Relaxed structures: AgCrTiS4

In AgCrTiS4, one Ti atom in 4 (site 2 of 2) was replaced by V, In or Ta. All runs used one cell of 28 atoms, in which the atoms and the lattice relaxed.

AgCrTiS4 (P2), spin-polarized, relaxed in HSEsol:
{"group": "P2", "cell": {"a": 5.918, "b": 6.852, "c": 6.422, "beta": 93.0}, "sites": [["Ag", "1a", 0, 0.0093, 0], ["Ag", "1a", 0, 0.49, 0], ["Cr", "1b", 0, 0.4855, 0.5], ["Cr", "1d", 0.5, 0.2296, 0.5], ["S", "2e", 0.1789, 0.7323, 0.7163], ["S", "2e", 0.1814, 0.2361, 0.7115], ["S", "2e", 0.322, 0.4784, 0.2894], ["S", "2e", 0.3246, 0.9803, 0.2894], ["Ti", "1b", 0, 0.9891, 0.5], ["Ti", "1d", 0.5, 0.7204, 0.5]]}

V substituting for Ti (site 2 of 2) in AgCrTiS4 (P2), 1 in 4, spin-polarized, relaxed in r2SCAN:
28
Lattice="-5.5231 0 -6.4156 6.3816 0 -6.4808 5.9524 -6.9653 -0.0326" pbc="T T T"
S 5.588 -5.317 -11.066
S 2.624 -3.628 -11.041
Cr 3.62 -5.356 -9.689
Cr 6.612 -3.583 -9.696
Ti 3.62 -1.922 -9.689
Ti 0.618 -0.051 -9.641
S 1.653 -5.317 -8.312
S 7.611 -5.328 -8.323
S 4.617 -3.628 -8.336
S 1.623 -1.874 -8.287
S 4.61 -0.154 -8.328
S -1.393 -0.136 -8.302
Ag 6.382 -3.506 -6.481
Ag 0.429 -6.899 -6.448
Ag 0.429 -3.543 -6.448
Ag 0.429 0.001 -6.448
S 5.152 -5.328 -4.638
S -0.765 -1.874 -4.61
S 5.129 -1.866 -4.621
S -3.752 -0.154 -4.568
S 2.251 -0.136 -4.594
S 2.225 -3.645 -4.548
Cr 6.151 -3.583 -3.265
Ti 0.241 -0.051 -3.256
Cr 3.191 -5.4 -3.24
V 3.191 -1.92 -3.24
S 4.157 -3.645 -1.932
S 1.252 -1.866 -1.86

V substituting for Ti (site 2 of 2) in AgCrTiS4 (P2), 1 in 4, spin-polarized, relaxed in PBEsol:
28
Lattice="-5.4778 0 -6.3899 6.1632 0 -6.3119 5.8205 -6.7057 0.039" pbc="T T T"
S 5.341 -5.099 -10.869
S 2.474 -3.582 -10.915
Ti 0.604 -0.076 -9.594
Cr 3.424 -5.27 -9.507
Cr 6.313 -3.417 -9.483
Ti 3.424 -2.003 -9.507
S 1.507 -5.099 -8.145
S 7.333 -5.091 -8.114
S 4.375 -3.582 -8.098
S 1.479 -1.8 -8.1
S -1.487 -0.09 -8.086
S 4.316 -0.149 -8.082
Ag 0.343 -3.473 -6.351
Ag 0.343 -0.02 -6.351
Ag 6.163 -3.462 -6.312
Ag 6.163 -0.049 -6.312
S -0.794 -1.8 -4.602
S -3.63 -0.149 -4.619
S 2.173 -0.09 -4.615
S 4.993 -5.091 -4.51
S 4.979 -1.796 -4.531
S 2.129 -3.422 -4.401
Cr 3.082 -5.187 -3.156
V 3.082 -1.522 -3.156
Cr 6.014 -3.417 -3.14
Ti 0.082 -0.076 -3.108
S 4.034 -3.422 -1.911
S 1.184 -1.796 -1.781

V substituting for Ti (site 2 of 2) in AgCrTiS4 (P2), 1 in 4, spin-polarized, relaxed in r2SCAN+rVV10:
28
Lattice="-5.5634 0 -6.3811 6.2971 0 -6.333 5.9302 -6.9345 0.0241" pbc="T T T"
S 5.479 -5.288 -10.888
S 2.543 -3.606 -10.895
Cr 3.515 -5.322 -9.523
Cr 6.491 -3.564 -9.505
Ti 3.515 -1.914 -9.523
Ti 0.53 -0.041 -9.512
S 1.551 -5.288 -8.159
S 4.488 -3.606 -8.152
S -1.495 -0.123 -8.18
S 7.486 -5.296 -8.12
S 1.519 -1.858 -8.141
S 4.483 -0.142 -8.148
Ag 0.367 -3.563 -6.357
Ag 0.367 -0.043 -6.357
Ag 6.297 -3.513 -6.333
Ag 6.297 -0.038 -6.333
S -0.785 -1.858 -4.573
S -3.749 -0.142 -4.566
S 5.108 -5.296 -4.546
S 2.198 -3.615 -4.486
S 5.091 -1.855 -4.529
S 2.228 -0.123 -4.534
Cr 3.149 -5.362 -3.166
Cr 6.103 -3.564 -3.161
V 3.149 -1.887 -3.166
Ti 0.204 -0.041 -3.202
S 4.099 -3.615 -1.847
S 1.206 -1.855 -1.804

V substituting for Ti (site 2 of 2) in AgCrTiS4 (P2), 1 in 4, spin-polarized, relaxed in HSEsol:
28
Lattice="-5.4302 0 -6.3776 6.3194 0 -6.4812 5.8748 -6.8819 -0.0518" pbc="T T T"
S 5.549 -5.259 -11.036
S 2.617 -3.596 -11.009
Cr 3.604 -5.307 -9.67
Cr 6.562 -3.547 -9.689
Ti 3.604 -1.917 -9.67
Ti 0.645 -0.082 -9.617
S 1.66 -5.259 -8.304
S 7.542 -5.274 -8.336
S 4.591 -3.596 -8.331
S 1.642 -1.856 -8.27
S -1.335 -0.156 -8.283
S 4.589 -0.174 -8.322
Ag 6.319 -6.762 -6.481
Ag 6.319 -3.464 -6.481
Ag 0.445 -6.665 -6.429
Ag 0.445 -3.447 -6.429
S 5.097 -5.274 -4.626
S -0.753 -1.856 -4.589
S 5.06 -1.845 -4.621
S 2.225 -0.156 -4.576
S 2.213 -3.612 -4.542
S -3.699 -0.174 -4.537
Cr 6.076 -3.547 -3.274
Cr 3.16 -5.353 -3.241
V 3.16 -1.92 -3.241
Ti 0.245 -0.082 -3.241
S 4.107 -3.612 -1.939
S 1.26 -1.845 -1.861

V substituting for Ti (site 2 of 2) in AgCrTiS4 (P2), 1 in 4, spin-polarized, relaxed in HSE06:
28
Lattice="-5.3414 0 -6.4577 6.5198 0 -6.823 5.9306 -6.9699 -0.1827" pbc="T T T"
S 5.795 -5.362 -11.462
S 2.823 -3.66 -11.365
S 2.818 -0.2 -11.377
Cr 3.849 -5.406 -10.052
Cr 6.836 -3.622 -10.138
Ti 3.849 -1.947 -10.052
Ti 0.852 -0.108 -9.922
S 7.844 -5.374 -8.799
S 4.875 -3.66 -8.739
S 4.88 -0.2 -8.726
S 1.903 -5.362 -8.641
S 1.897 -1.905 -8.609
S -1.107 -0.184 -8.547
Ag 6.52 -6.688 -6.823
Ag 6.52 -3.447 -6.823
Ag 0.589 -6.529 -6.64
Ag 0.589 -3.301 -6.64
S 5.196 -5.374 -4.847
S 5.146 -1.891 -4.825
S 2.274 -3.683 -4.7
S -0.719 -1.905 -4.672
S 2.286 -0.184 -4.734
Cr 6.204 -3.622 -3.508
Cr 3.26 -5.45 -3.411
V 3.26 -1.983 -3.411
Ti 0.327 -0.108 -3.359
S 4.246 -3.683 -2.123
S 1.374 -1.891 -1.998

In substituting for Ti (site 2 of 2) in AgCrTiS4 (P2), 1 in 4, spin-polarized, relaxed in r2SCAN:
28
Lattice="-5.6115 0 -6.3686 6.544 0 -6.4865 6.0778 -7.0518 -0.0589" pbc="T T T"
S 5.741 -5.414 -11.035
S 2.748 -3.666 -11.029
Cr 3.738 -5.382 -9.671
Cr 6.731 -3.646 -9.7
Ti 3.738 -2.008 -9.671
Ti 0.796 -0.084 -9.634
S 7.835 -5.36 -8.35
S 4.816 -7.046 -8.314
S 1.735 -5.414 -8.306
S 4.729 -3.666 -8.313
S 1.725 -1.899 -8.259
S 4.704 -0.144 -8.324
Ag 6.544 -6.788 -6.486
Ag 6.544 -3.539 -6.486
Ag 6.544 -0.044 -6.486
Ag 0.466 -3.846 -6.428
S 8.272 -7.046 -4.659
S 5.436 -1.874 -4.684
S 5.253 -5.36 -4.623
S 2.166 -3.781 -4.561
S -0.792 -1.899 -4.596
S -3.772 -0.144 -4.531
Cr 6.357 -3.646 -3.273
Cr 3.272 -5.472 -3.243
In 3.272 -1.897 -3.243
Ti 0.137 -0.084 -3.221
S 4.378 -3.781 -1.925
S 1.108 -1.874 -1.803

In substituting for Ti (site 2 of 2) in AgCrTiS4 (P2), 1 in 4, spin-polarized, relaxed in PBEsol:
28
Lattice="-5.5627 0 -6.3014 6.3857 0 -6.3286 5.9742 -6.9031 -0.0136" pbc="T T T"
S 2.631 -3.621 -10.866
S 5.564 -5.294 -10.816
Cr 3.604 -5.257 -9.479
Cr 6.521 -3.566 -9.492
Ti 3.604 -2.013 -9.479
Ti 0.77 -0.034 -9.439
S 4.661 -6.875 -8.119
S 1.645 -5.294 -8.142
S 7.671 -5.2 -8.117
S 4.578 -3.621 -8.092
S 1.615 -1.882 -8.069
S 4.521 -0.159 -8.097
Ag 6.386 -6.632 -6.329
Ag 0.411 -3.73 -6.315
Ag 6.386 -3.449 -6.329
Ag 6.386 -0.002 -6.329
S -0.792 -1.882 -4.561
S 5.352 -1.836 -4.562
S 8.11 -6.875 -4.538
S 5.1 -5.2 -4.54
S 2.098 -3.748 -4.465
S -3.698 -0.159 -4.533
Cr 3.193 -5.426 -3.164
Cr 6.251 -3.566 -3.165
In 3.193 -1.86 -3.164
Ti 0.053 -0.034 -3.191
S 4.287 -3.748 -1.863
S 1.033 -1.836 -1.767

In substituting for Ti (site 2 of 2) in AgCrTiS4 (P2), 1 in 4, spin-polarized, relaxed in r2SCAN+rVV10:
28
Lattice="-5.6443 0 -6.3314 6.4503 0 -6.3323 6.0473 -7.0218 -0.0005" pbc="T T T"
S 2.661 -3.648 -10.87
S 5.621 -5.381 -10.848
Cr 3.628 -5.353 -9.498
Cr 6.608 -3.626 -9.499
Ti 3.628 -1.986 -9.498
Ti 0.682 -0.072 -9.506
S 4.676 -7.017 -8.121
S 1.635 -5.381 -8.148
S 7.695 -5.337 -8.141
S 4.596 -3.648 -8.126
S 1.613 -1.883 -8.102
S 4.574 -0.139 -8.134
Ag 6.45 -6.9 -6.332
Ag 0.403 -3.729 -6.332
Ag 6.45 -3.617 -6.332
Ag 6.45 -0.011 -6.332
S -0.807 -1.883 -4.562
S 5.386 -1.866 -4.59
S 8.224 -7.017 -4.544
S 5.206 -5.337 -4.524
S 2.147 -3.762 -4.505
S -3.768 -0.139 -4.53
Cr 3.225 -5.449 -3.166
Cr 6.292 -3.626 -3.166
In 3.225 -1.89 -3.166
Ti 0.124 -0.072 -3.158
S 4.303 -3.762 -1.827
S 1.064 -1.866 -1.742

Ta substituting for Ti (site 2 of 2) in AgCrTiS4 (P2), 1 in 4, spin-polarized, relaxed in r2SCAN:
28
Lattice="-5.6634 0 -6.5223 6.3239 0 -6.4009 5.9936 -6.9227 0.0607" pbc="T T T"
S 5.486 -5.276 -10.997
S 2.5 -3.62 -11.039
Cr 3.492 -5.319 -9.662
Ti 3.492 -1.947 -9.662
Ti 0.577 -0.078 -9.72
Cr 6.489 -3.563 -9.625
S 1.498 -5.276 -8.328
S 4.484 -3.62 -8.285
S 1.478 -1.86 -8.281
S -1.539 -0.099 -8.305
S 4.437 -0.124 -8.257
S 7.504 -5.291 -8.247
Ag 0.33 -6.784 -6.462
Ag 0.33 -3.556 -6.462
Ag 0.33 -0.073 -6.462
Ag 6.324 -3.659 -6.401
S -3.776 -0.124 -4.666
S 5.143 -5.291 -4.555
S 2.177 -3.605 -4.566
S -0.818 -1.86 -4.643
S 5.185 -1.85 -4.605
S 2.2 -0.099 -4.619
Cr 3.162 -5.336 -3.2
Cr 6.158 -3.563 -3.177
Ta 3.162 -1.816 -3.2
Ti 0.083 -0.078 -3.203
S 4.147 -3.605 -1.835
S 1.139 -1.85 -1.796

Ta substituting for Ti (site 2 of 2) in AgCrTiS4 (P2), 1 in 4, spin-polarized, relaxed in PBEsol:
28
Lattice="-5.5389 0 -6.4319 6.1872 0 -6.3141 5.8631 -6.7439 0.0589" pbc="T T T"
S 5.358 -5.114 -10.856
S 2.447 -3.586 -10.925
Ti 0.615 -0.068 -9.611
Cr 3.418 -5.24 -9.53
Cr 6.346 -3.436 -9.493
Ti 3.418 -1.973 -9.53
S 1.478 -5.114 -8.204
S 7.368 -5.123 -8.124
S 4.389 -3.586 -8.135
S 1.454 -1.813 -8.132
S 4.31 -0.152 -8.087
S -1.49 -0.069 -8.125
Ag 0.324 -6.583 -6.373
Ag 0.324 -3.477 -6.373
Ag 0.324 -0.027 -6.373
Ag 6.187 -3.556 -6.314
S -3.661 -0.152 -4.659
S -0.806 -1.813 -4.615
S 5.08 -1.791 -4.585
S 2.138 -0.069 -4.621
S 5.006 -5.123 -4.504
S 2.127 -3.537 -4.488
Cr 3.094 -5.26 -3.157
Ta 3.094 -1.68 -3.157
Cr 6.028 -3.436 -3.135
Ti 0.033 -0.068 -3.135
S 4.061 -3.537 -1.826
S 1.107 -1.791 -1.729

Ta substituting for Ti (site 2 of 2) in AgCrTiS4 (P2), 1 in 4, spin-polarized, relaxed in r2SCAN+rVV10:
28
Lattice="-5.67 0 -6.4757 6.2649 0 -6.2974 5.9675 -6.8936 0.0891" pbc="T T T"
S 5.415 -5.248 -10.859
S 2.455 -3.604 -10.924
Ti 0.524 -0.072 -9.602
Cr 3.43 -5.298 -9.535
Cr 6.413 -3.544 -9.483
Ti 3.43 -1.933 -9.535
S 1.445 -5.248 -8.212
S 1.422 -1.851 -8.164
S -1.59 -0.095 -8.193
S 7.427 -5.263 -8.101
S 4.405 -3.604 -8.146
S 4.361 -0.124 -8.119
Ag 0.297 -6.805 -6.387
Ag 0.297 -3.557 -6.387
Ag 0.297 -0.08 -6.387
Ag 6.265 -3.627 -6.297
S -3.766 -0.124 -4.654
S -0.827 -1.851 -4.609
S 2.185 -0.095 -4.58
S 5.103 -5.263 -4.494
S 2.162 -3.592 -4.526
S 5.151 -1.838 -4.546
Ti 0.071 -0.072 -3.171
Cr 3.132 -5.318 -3.149
Cr 6.117 -3.544 -3.112
Ta 3.132 -1.807 -3.149
S 4.103 -3.592 -1.772
S 1.113 -1.838 -1.751
